Relaxed structures: Al2Cu

The amount of Na in Al2Cu was varied, by putting it in place of one Al atom in cells of 48, 24 and 6 atoms. In each cell the atoms and the lattice relaxed.

Al2Cu (I4/mcm), relaxed in WC (Quantum ESPRESSO):
{"group": "I4/mcm", "cell": {"a": 6.018, "c": 4.794}, "sites": [["Al", "8h", 0.1584, 0.3416, 0.5], ["Cu", "4a", 0, 0, 0.25]]}

Na substituting for Al in Al2Cu (I4/mcm), 3.12% Na, relaxed in r2SCAN (our DFT code):
{"group": "Fmm2", "cell": {"a": 9.612, "b": 17.206, "c": 16.919}, "sites": [["Al", "4a", 0, 0, 0.1424], ["Al", "4a", 0, 0, 0.672], ["Al", "4a", 0, 0, 0.8329], ["Al", "8b", 0.25, 0.25, 0.1702], ["Al", "8b", 0.25, 0.25, 0.3311], ["Al", "8c", 0, 0.0798, 0.4984], ["Al", "8c", 0, 0.0799, 0.9991], ["Al", "8c", 0, 0.1704, 0.751], ["Al", "8c", 0, 0.1733, 0.2518], ["Al", "8c", 0, 0.2486, 0.9221], ["Al", "8c", 0, 0.2499, 0.5819], ["Al", "8d", 0.241, 0, 0.5787], ["Al", "8d", 0.2481, 0, 0.4197], ["Al", "16e", 0.2437, 0.08, 0.7511], ["Al", "16e", 0.2499, 0.1713, 0.0015], ["Cu", "16e", 0.1245, 0.1249, 0.6253], ["Cu", "16e", 0.1252, 0.1248, 0.8768], ["Cu", "16e", 0.1255, 0.1251, 0.1266], ["Cu", "16e", 0.126, 0.1295, 0.3764], ["Na", "4a", 0, 0, 0.3139]]}

Na substituting for Al in Al2Cu (I4/mcm), 3.12% Na, relaxed in PBEsol (our DFT code):
{"group": "Fmm2", "cell": {"a": 9.617, "b": 17.204, "c": 16.952}, "sites": [["Al", "4a", 0, 0, 0.1679], ["Al", "4a", 0, 0, 0.3279], ["Al", "4a", 0, 0, 0.8542], ["Al", "8b", 0.25, 0.25, 0.1694], ["Al", "8b", 0.25, 0.25, 0.3295], ["Al", "8c", 0, 0.0796, 0.0006], ["Al", "8c", 0, 0.0796, 0.5017], ["Al", "8c", 0, 0.1709, 0.2491], ["Al", "8c", 0, 0.1723, 0.7484], ["Al", "8c", 0, 0.2484, 0.0778], ["Al", "8c", 0, 0.2498, 0.4187], ["Al", "8d", 0.2418, 0, 0.4212], ["Al", "8d", 0.2484, 0, 0.5797], ["Al", "16e", 0.2455, 0.0797, 0.2491], ["Al", "16e", 0.2499, 0.1713, 0.9987], ["Cu", "16e", 0.1246, 0.1249, 0.3746], ["Cu", "16e", 0.1252, 0.1246, 0.1236], ["Cu", "16e", 0.1255, 0.1254, 0.874], ["Cu", "16e", 0.1262, 0.1298, 0.6234], ["Na", "4a", 0, 0, 0.6838]]}

Na substituting for Al in Al2Cu (I4/mcm), 6.25% Na, relaxed in r2SCAN (our DFT code):
{"group": "Imm2", "cell": {"a": 8.6, "b": 9.833, "c": 8.39}, "sites": [["Al", "2a", 0, 0, 0.2242], ["Al", "2b", 0, 0.5, 0.1488], ["Al", "2b", 0, 0.5, 0.8249], ["Al", "4c", 0.1566, 0.5, 0.4952], ["Al", "4c", 0.1608, 0, 0.5047], ["Al", "4d", 0, 0.2523, 0.6639], ["Al", "4d", 0, 0.2586, 0.3381], ["Al", "8e", 0.1608, 0.2558, 0.9929], ["Cu", "8e", 0.2436, 0.3737, 0.2444], ["Cu", "8e", 0.2466, 0.1253, 0.2435], ["Na", "2a", 0, 0, 0.8751]]}

Na substituting for Al in Al2Cu (I4/mcm), 6.25% Na, relaxed in PBEsol (our DFT code):
{"group": "Imm2", "cell": {"a": 8.599, "b": 9.801, "c": 8.416}, "sites": [["Al", "2a", 0, 0, 0.2145], ["Al", "2b", 0, 0.5, 0.1485], ["Al", "2b", 0, 0.5, 0.8273], ["Al", "4c", 0.1575, 0.5, 0.4961], ["Al", "4c", 0.1602, 0, 0.5041], ["Al", "4d", 0, 0.2521, 0.6614], ["Al", "4d", 0, 0.2571, 0.3397], ["Al", "8e", 0.1594, 0.253, 0.9946], ["Cu", "8e", 0.2423, 0.3736, 0.2442], ["Cu", "8e", 0.2482, 0.1254, 0.246], ["Na", "2a", 0, 0, 0.8681]]}

Na substituting for Al in Al2Cu (I4/mcm), 25% Na, relaxed in r2SCAN (our DFT code):
6
Lattice="0 0 5.0855 3.1699 -3.1699 2.5427 2.9395 2.9395 -2.5427" pbc="T T T"
Na 3.857 0.687 0
Cu 0.132 0.132 1.271
Al 4.158 -1.067 2.543
Al 2.103 0.988 2.543
Cu 0.132 0.132 3.814
Al 1.837 -1.333 5.085

Na substituting for Al in Al2Cu (I4/mcm), 25% Na, relaxed in PBEsol (our DFT code):
6
Lattice="0 0 5.0388 3.1715 -3.1715 2.5194 2.9401 2.9401 -2.5194" pbc="T T T"
Na 3.871 0.699 0
Cu 0.119 0.119 1.26
Al 4.146 -1.071 2.519
Al 2.1 0.975 2.519
Cu 0.119 0.119 3.779
Al 1.868 -1.304 5.039

Na substituting for Al in Al2Cu (I4/mcm), 25% Na, relaxed in WC (Quantum ESPRESSO):
6
Lattice="0 0 5.0526 3.1701 -3.1701 2.5263 2.9396 2.9396 -2.5263" pbc="T T T"
Na 3.863 0.693 0
Cu 0.125 0.125 1.263
Al 4.148 -1.068 2.526
Al 2.102 0.978 2.526
Cu 0.125 0.125 3.789
Al 1.856 -1.314 5.053
